Relaxed structures: PtCu4Ni2

In PtCu4Ni2, every Pt atom was replaced by Pd or Au. Each began in the structure of PtCu4Ni2, and the atoms and the lattice relaxed within its symmetry.

PtCu4Ni2 (P-1), relaxed in HSE06:
{"group": "P-1", "cell": {"a": 4.426, "b": 4.467, "c": 4.467, "alpha": 99.97, "beta": 100.06, "gamma": 98.71}, "sites": [["Cu", "2i", 0.2046, 0.3495, 0.923], ["Cu", "2i", 0.3528, 0.9291, 0.2075], ["Ni", "2i", 0.0687, 0.7819, 0.6362], ["Pt", "1h", 0.5, 0.5, 0.5]]}

PdCu4Ni2 (P-1), relaxed in PBEsol:
{"group": "P-1", "cell": {"a": 4.385, "b": 4.387, "c": 4.399, "alpha": 99.3, "beta": 99.63, "gamma": 99.62}, "sites": [["Cu", "2i", 0.0765, 0.6483, 0.7974], ["Cu", "2i", 0.2049, 0.9271, 0.3532], ["Ni", "2i", 0.3603, 0.2093, 0.9283], ["Pd", "1h", 0.5, 0.5, 0.5]]}

PdCu4Ni2 (P-1), relaxed in HSE06:
{"group": "P-1", "cell": {"a": 4.431, "b": 4.449, "c": 4.451, "alpha": 98.94, "beta": 99.62, "gamma": 99.88}, "sites": [["Cu", "2i", 0.0779, 0.798, 0.6486], ["Cu", "2i", 0.2067, 0.3531, 0.9286], ["Ni", "2i", 0.3599, 0.9283, 0.2094], ["Pd", "1h", 0.5, 0.5, 0.5]]}

AuCu4Ni2 (P-1), relaxed in PBEsol:
{"group": "P-1", "cell": {"a": 4.427, "b": 4.433, "c": 4.436, "alpha": 99.3, "beta": 99.58, "gamma": 99.42}, "sites": [["Au", "1h", 0.5, 0.5, 0.5], ["Cu", "2i", 0.0778, 0.65, 0.8014], ["Cu", "2i", 0.2017, 0.927, 0.3516], ["Ni", "2i", 0.3569, 0.2046, 0.9271]]}

AuCu4Ni2 (P-1), relaxed in HSE06:
{"group": "P-1", "cell": {"a": 4.483, "b": 4.487, "c": 4.496, "alpha": 99.3, "beta": 99.45, "gamma": 99.77}, "sites": [["Au", "1h", 0.5, 0.5, 0.5], ["Cu", "2i", 0.0791, 0.8015, 0.6506], ["Cu", "2i", 0.2039, 0.3517, 0.9283], ["Ni", "2i", 0.3565, 0.9275, 0.2062]]}
